Relaxed structures: Fe4CoGa2

In Fe4CoGa2, every Ga atom was replaced by Al or In. Each began in the structure of Fe4CoGa2, and the atoms and the lattice relaxed within its symmetry.

Fe4CoGa2 (R-3m), spin-polarized, relaxed in LDA (Quantum ESPRESSO):
{"group": "R-3m", "cell": {"a": 3.924, "c": 17.185}, "sites": [["Co", "3a", 0, 0, 0], ["Fe", "6c", 0, 0, 0.1413], ["Fe", "6c", 0, 0, 0.4327], ["Ga", "6c", 0, 0, 0.2831]]}

Fe4CoIn2 (R-3m), spin-polarized, relaxed in LDA (Quantum ESPRESSO):
{"group": "R-3m", "cell": {"a": 4.138, "c": 18.138}, "sites": [["Co", "3a", 0, 0, 0], ["Fe", "6c", 0, 0, 0.137], ["Fe", "6c", 0, 0, 0.4393], ["In", "6c", 0, 0, 0.2808]]}

Fe4CoAl2 (R-3m), held on the lattice of Fe4CoGa2, spin-polarized, relaxed in PBEsol (VASP):
{"group": "R-3m", "cell": {"a": 3.988, "c": 17.394}, "sites": [["Al", "6c", 0, 0, 0.2848], ["Co", "3a", 0, 0, 0], ["Fe", "6c", 0, 0, 0.1404], ["Fe", "6c", 0, 0, 0.4333]]}
